HfMoNb (P3m1)

HfMoNb was built from HfTaNb (P4/nmm) by replacing Ta by Mo, then relaxing it anew from a structure of space group P3m1.

Method
Structure relaxed by r2SCAN in the program VASP. Also run on that structure: the hybrid HSE06 (VASP) and RPA@r2SCAN (VASP). Relaxed separately: PBEsol (GPAW).

Computing times, on virtual CPUs of a shared Intel Xeon server
Method | k-points | One run
r2SCAN (VASP) | 9×9×13 | not given
r2SCAN (GPAW) | 9×9×13 | 2.2 min on 2 CPUs
PBEsol (GPAW) | 9×9×13 | 56 s on 2 CPUs
MS2 (GPAW) | 9×9×13 | 3.1 min on 4 CPUs
SCAN+rVV10 (VASP) | 9×9×13 | not given
HSE06 (VASP) | 8×8×10 | not given
sX-LDA (VASP) | 8×8×10 | not given
RPA@r2SCAN (VASP) | n/a | not given
PBEsol+DMFT (w2dynamics) | 16×12×12 | not given
One run is the wall time to compute the 3-atom cell from scratch, at fixed geometry with those k-points, plus any analysis of its bands, orbitals and charges, which differs between methods. HSE06 (VASP) takes its exact exchange from every second k-point along each axis. sX-LDA (VASP) takes its exact exchange from every second k-point along each axis. The RPA's time for a cell covers about twenty starts of its program, on the primitive cell and several k-meshes, which count as one run. DMFT's k-points and times are for primitive cells, which can have fewer atoms, and one run covers its bands and all the iterations of its loop.

The RPA's numerical error is about 5 meV per atom in a crystal with a clear gap and 15 in one without, or at times three times that, so it doesn't resolve smaller differences. HSE06 tends to make a metal's bands too wide and its moments too large, so a GGA is often nearer to measurement. The density of states is a broadened average over interpolated bands, and can be 20% or more from the value at the Fermi level itself.

Structure
The crystal is trigonal (P3m1). Its primitive cell in POSCAR format:
HfMoNb
1.0
4.5848 0 0
-2.2924 3.9705 0
0 0 3.0052
Nb Hf Mo
1 1 1
Direct
0.6667 0.3333 0.6388
0 0 0.0391
0.3333 0.6667 0.3732

Stability
At 0 K, PBEsol finds no imaginary vibration at the zone centre. In r2SCAN another structure, of space group I4mm, lies 29 meV/atom lower. In RPA@r2SCAN (VASP), at the r2SCAN geometry, another structure, of space group I4mm, lies 23 meV/atom lower. Between two structures, the frozen 4f shell of Hf can add up to 5 meV per atom for each 1% by which their volumes differ.

Properties
Property | Method and value
Formation energy (eV/atom) | r2SCAN gives −0.029, PBEsol gives −0.014, RPA@r2SCAN gives −0.005
Volume per atom (Å³) | r2SCAN gives 18.24, PBEsol gives 17.77
Bulk modulus (GPa) | r2SCAN gives 170, PBEsol gives 174
Density of states at E_F (states/eV per atom) | r2SCAN gives 0.93, HSE06 gives 0.65, PBEsol gives 1.03
Shear modulus (GPa) | r2SCAN gives 45, PBEsol gives 42
Debye temperature from elasticity (K) | r2SCAN gives 258, PBEsol gives 247
Highest phonon at Γ (cm⁻¹) | PBEsol gives 198

It has no band gap in r2SCAN, and the states at the Fermi level are mainly Nb d, Hf d and Mo d. It has none in HSE06 or sX-LDA either. Dynamical mean-field theory (PBEsol+DMFT in w2dynamics; U = 3.2 eV and J = 0.53 eV on Mo d; U = 3 eV and J = 0.48 eV on Nb d) describes the paramagnet at 600 K. Such results depend on U and J. The paramagnet is a Fermi liquid. It has a mass enhancement of 1.1 and no large unscreened d moment.